Relaxed structures: Sn3Ge8Si

In Sn3Ge8Si, every Si atom was replaced by C or Pb. Each began in the structure of Sn3Ge8Si, and the atoms and the lattice relaxed within its symmetry.

Sn3Ge8Si (P3m1), relaxed in AM05 (VASP):
{"group": "P3m1", "cell": {"a": 4.158, "c": 20.592}, "sites": [["Ge", "1a", 0, 0, 0.1384], ["Ge", "1a", 0, 0, 0.3532], ["Ge", "1a", 0, 0, 0.4736], ["Ge", "1a", 0, 0, 0.6884], ["Ge", "1a", 0, 0, 0.8088], ["Ge", "1c", "2/3", "1/3", 0.3156], ["Ge", "1c", "2/3", "1/3", 0.6508], ["Ge", "1c", "2/3", "1/3", 0.986], ["Si", "1a", 0, 0, 0.0209], ["Sn", "1c", "2/3", "1/3", 0.1864], ["Sn", "1c", "2/3", "1/3", 0.5215], ["Sn", "1c", "2/3", "1/3", 0.8566]]}

Sn3Ge8Si (P3m1), relaxed in HISS (our DFT code):
{"group": "P3m1", "cell": {"a": 4.116, "c": 20.442}, "sites": [["Ge", "1a", 0, 0, 0.1388], ["Ge", "1a", 0, 0, 0.3538], ["Ge", "1a", 0, 0, 0.4739], ["Ge", "1a", 0, 0, 0.6886], ["Ge", "1a", 0, 0, 0.8087], ["Ge", "1c", "2/3", "1/3", 0.3155], ["Ge", "1c", "2/3", "1/3", 0.6503], ["Ge", "1c", "2/3", "1/3", 0.9853], ["Si", "1a", 0, 0, 0.0213], ["Sn", "1c", "2/3", "1/3", 0.1865], ["Sn", "1c", "2/3", "1/3", 0.5212], ["Sn", "1c", "2/3", "1/3", 0.856]]}

Sn3Ge8C (P3m1), unstable to distortion according to a learned potential, relaxed in PBEsol (our DFT code):
{"group": "P3m1", "cell": {"a": 4.027, "c": 20.292}, "sites": [["C", "1a", 0, 0, 0.0238], ["Ge", "1a", 0, 0, 0.1219], ["Ge", "1a", 0, 0, 0.3484], ["Ge", "1a", 0, 0, 0.4693], ["Ge", "1a", 0, 0, 0.6931], ["Ge", "1a", 0, 0, 0.8137], ["Ge", "1c", "2/3", "1/3", 0.0005], ["Ge", "1c", "2/3", "1/3", 0.3079], ["Ge", "1c", "2/3", "1/3", 0.6525], ["Sn", "1c", "2/3", "1/3", 0.178], ["Sn", "1c", "2/3", "1/3", 0.5223], ["Sn", "1c", "2/3", "1/3", 0.8686]]}

Sn3Ge8C (P3m1), unstable to distortion according to a learned potential, relaxed in AM05 (VASP):
{"group": "P3m1", "cell": {"a": 4.049, "c": 20.349}, "sites": [["C", "1a", 0, 0, 0.0237], ["Ge", "1a", 0, 0, 0.1222], ["Ge", "1a", 0, 0, 0.3485], ["Ge", "1a", 0, 0, 0.4697], ["Ge", "1a", 0, 0, 0.6932], ["Ge", "1a", 0, 0, 0.8141], ["Ge", "1c", "2/3", "1/3", 0.0001], ["Ge", "1c", "2/3", "1/3", 0.3079], ["Ge", "1c", "2/3", "1/3", 0.6525], ["Sn", "1c", "2/3", "1/3", 0.1779], ["Sn", "1c", "2/3", "1/3", 0.5222], ["Sn", "1c", "2/3", "1/3", 0.8682]]}

Sn3Ge8C (P3m1), unstable to distortion according to a learned potential, relaxed in HISS (our DFT code):
{"group": "P3m1", "cell": {"a": 4.026, "c": 20.077}, "sites": [["C", "1a", 0, 0, 0.0246], ["Ge", "1a", 0, 0, 0.1236], ["Ge", "1a", 0, 0, 0.3491], ["Ge", "1a", 0, 0, 0.4707], ["Ge", "1a", 0, 0, 0.6929], ["Ge", "1a", 0, 0, 0.8146], ["Ge", "1c", "2/3", "1/3", 0.3087], ["Ge", "1c", "2/3", "1/3", 0.6526], ["Ge", "1c", "2/3", "1/3", 0.9976], ["Sn", "1c", "2/3", "1/3", 0.1781], ["Sn", "1c", "2/3", "1/3", 0.5216], ["Sn", "1c", "2/3", "1/3", 0.8658]]}

Sn3Ge8C (P3m1), unstable to distortion according to a learned potential, relaxed in LDA (CP2K):
{"group": "P3m1", "cell": {"a": 3.973, "c": 19.916}, "sites": [["C", "1a", 0, 0, 0.0246], ["Ge", "1a", 0, 0, 0.1229], ["Ge", "1a", 0, 0, 0.3488], ["Ge", "1a", 0, 0, 0.4702], ["Ge", "1a", 0, 0, 0.6931], ["Ge", "1a", 0, 0, 0.8145], ["Ge", "1c", "2/3", "1/3", 0.3081], ["Ge", "1c", "2/3", "1/3", 0.6525], ["Ge", "1c", "2/3", "1/3", 0.9986], ["Sn", "1c", "2/3", "1/3", 0.1778], ["Sn", "1c", "2/3", "1/3", 0.5218], ["Sn", "1c", "2/3", "1/3", 0.867]]}

Sn3Ge8Pb (P3m1), relaxed in PBEsol (our DFT code):
{"group": "P3m1", "cell": {"a": 4.225, "c": 21.02}, "sites": [["Ge", "1a", 0, 0, 0.1518], ["Ge", "1a", 0, 0, 0.3586], ["Ge", "1a", 0, 0, 0.4765], ["Ge", "1a", 0, 0, 0.6833], ["Ge", "1a", 0, 0, 0.8011], ["Ge", "1c", "2/3", "1/3", 0.3233], ["Ge", "1c", "2/3", "1/3", 0.6478], ["Ge", "1c", "2/3", "1/3", 0.9714], ["Pb", "1a", 0, 0, 0.0226], ["Sn", "1c", "2/3", "1/3", 0.1965], ["Sn", "1c", "2/3", "1/3", 0.5211], ["Sn", "1c", "2/3", "1/3", 0.846]]}

Sn3Ge8Pb (P3m1), relaxed in AM05 (VASP):
{"group": "P3m1", "cell": {"a": 4.248, "c": 21.09}, "sites": [["Ge", "1a", 0, 0, 0.1519], ["Ge", "1a", 0, 0, 0.3586], ["Ge", "1a", 0, 0, 0.4768], ["Ge", "1a", 0, 0, 0.6834], ["Ge", "1a", 0, 0, 0.8015], ["Ge", "1c", "2/3", "1/3", 0.3231], ["Ge", "1c", "2/3", "1/3", 0.6478], ["Ge", "1c", "2/3", "1/3", 0.9715], ["Pb", "1a", 0, 0, 0.0223], ["Sn", "1c", "2/3", "1/3", 0.1962], ["Sn", "1c", "2/3", "1/3", 0.5209], ["Sn", "1c", "2/3", "1/3", 0.8459]]}

Sn3Ge8Pb (P3m1), relaxed in HISS (our DFT code):
{"group": "P3m1", "cell": {"a": 4.208, "c": 20.853}, "sites": [["Ge", "1a", 0, 0, 0.1509], ["Ge", "1a", 0, 0, 0.3584], ["Ge", "1a", 0, 0, 0.4766], ["Ge", "1a", 0, 0, 0.6841], ["Ge", "1a", 0, 0, 0.8024], ["Ge", "1c", "2/3", "1/3", 0.3223], ["Ge", "1c", "2/3", "1/3", 0.648], ["Ge", "1c", "2/3", "1/3", 0.9728], ["Pb", "1a", 0, 0, 0.0218], ["Sn", "1c", "2/3", "1/3", 0.1951], ["Sn", "1c", "2/3", "1/3", 0.5209], ["Sn", "1c", "2/3", "1/3", 0.8467]]}

Sn3Ge8Pb (P3m1), relaxed in LDA (CP2K):
{"group": "P3m1", "cell": {"a": 4.158, "c": 20.622}, "sites": [["Ge", "1a", 0, 0, 0.1505], ["Ge", "1a", 0, 0, 0.358], ["Ge", "1a", 0, 0, 0.4764], ["Ge", "1a", 0, 0, 0.6841], ["Ge", "1a", 0, 0, 0.8025], ["Ge", "1c", "2/3", "1/3", 0.322], ["Ge", "1c", "2/3", "1/3", 0.6481], ["Ge", "1c", "2/3", "1/3", 0.9733], ["Pb", "1a", 0, 0, 0.0218], ["Sn", "1c", "2/3", "1/3", 0.1949], ["Sn", "1c", "2/3", "1/3", 0.521], ["Sn", "1c", "2/3", "1/3", 0.8472]]}
